Crystal record: Al2AsI (Cm)

This crystal was derived from Ga2AsI (Cm; itself made from GaTe by substitution) by replacing Ga by Al.

How was it computed?
Our DFT code relaxed the cell in rVV10, with our DFT code's soft PAW datasets, plane waves to 420 eV, Gaussian smearing of 0.1 eV. That geometry also served for r2SCAN+rVV10 (VASP).

Computing times, on virtual CPUs of a shared Intel Xeon (Granite Rapids) server
Method | k-points | One run
rVV10 (our DFT code) | 8×8×3 | 2.7 min on 2 CPUs
r2SCAN+rVV10 (VASP) | 8×8×3 | not given
One run is the wall time to compute the 12-atom cell from scratch, at fixed geometry with those k-points, plus any analysis of its bands, orbitals and charges, which differs between methods.

An atom moved by 1.1 Å as the cell relaxed, so its bonds may not be those that it was built with. The formation energy's elemental references include the I2 molecule. The density of states is a broadened average over interpolated bands, and can be 20% or more from the value at the Fermi level itself. The geometry comes from the rVV10 functional, which tends to make lattice constants too large, by up to about 3%.

Where are the atoms?
data_Al2AsI
_symmetry_space_group_name_H-M 'Cm'
_symmetry_Int_Tables_number 8
_cell_length_a 16.411
_cell_length_b 4.12
_cell_length_c 10.885
_cell_angle_alpha 90
_cell_angle_beta 107.03
_cell_angle_gamma 90
loop_
_atom_site_label
_atom_site_fract_x
_atom_site_fract_y
_atom_site_fract_z
Al1 0.1508 0 0.3303
Al2 0.7571 0 0.4487
Al3 0.3003 0 0.2831
Al4 0.7378 0 0.6742
Al5 0.5895 0 0.13
Al6 0.4483 0 0.9479
As1 0.1687 0 0.0916
As2 0.8832 0 0.3666
As3 0.5714 0 0.3564
I1 0.8295 0 0.9569
I2 0.1355 0 0.7116
I3 0.4279 0 0.7027

What does the calculation predict?
Formation energy (eV/atom): rVV10 gives −0.314
Volume per atom (Å³): rVV10 gives 29.32
Density of states within 0.4 eV of E_F (states/eV per atom): rVV10 gives 0.15, r2SCAN+rVV10 gives 0.10

It has no band gap in rVV10.